Relaxed structures: Bi4Sb2Te9

Sheets with different numbers of (001) layers were taken from layered Bi4Sb2Te9, stacked as in the bulk. Indices refer to the conventional cell of the ordered crystal (C2/m). On the hexagonal axes of the simpler crystal in which Sb and Bi aren't told apart, (001) is of the type {0001}. Each sheet stands free in vacuum, and its atoms and in-plane lattice relaxed.

A sheet of Bi4Sb2Te9 (C2/m), 1 layer, relaxed in PBE+D3(BJ) (VASP):
15
Lattice="4.3077 0 0 -2.1539 11.2202 0 0 0 20.5111" pbc="T T F"
Te 0 4.987 6.44
Te 2.154 1.15 6.492
Te 2.154 8.815 6.561
Bi 0 2.48 8.204
Bi 2.154 6.232 8.214
Sb 0 9.996 8.276
Te 0 0 10.256
Te 2.154 3.725 10.257
Te 0 7.496 10.254
Sb 2.154 1.224 12.235
Bi 0 4.988 12.297
Bi 2.154 8.741 12.307
Te 0 2.405 13.95
Te 0 10.07 14.019
Te 2.154 6.233 14.071

A sheet of Bi4Sb2Te9 (C2/m), 2 layers, relaxed in PBE+D3(BJ) (VASP):
30
Lattice="4.324 0 0 -2.162 11.2534 0 0 0 30.5842" pbc="T T F"
Te 0 5.002 6.404
Te 2.162 1.146 6.458
Te 2.162 8.849 6.551
Bi 0 2.482 8.154
Bi 2.162 6.241 8.173
Sb 0 10.028 8.255
Te 0 0.025 10.236
Te 2.162 3.718 10.211
Te 0 7.516 10.202
Sb 2.162 1.229 12.221
Bi 0 4.991 12.222
Bi 2.162 8.765 12.234
Te 0 2.445 13.938
Te 2.162 6.25 13.986
Te 0 10.061 13.975
Te 0 0.011 16.598
Te 2.162 3.817 16.646
Te 0 7.454 16.609
Bi 2.162 1.271 18.362
Sb 0 5.033 18.363
Bi 2.162 8.75 18.35
Te 2.162 6.236 20.348
Te 0 2.543 20.373
Te 0 9.999 20.382
Sb 0 7.487 22.329
Bi 0 0.021 22.411
Bi 2.162 3.78 22.43
Te 2.162 8.666 24.033
Te 0 5.115 24.126
Te 2.162 1.26 24.181
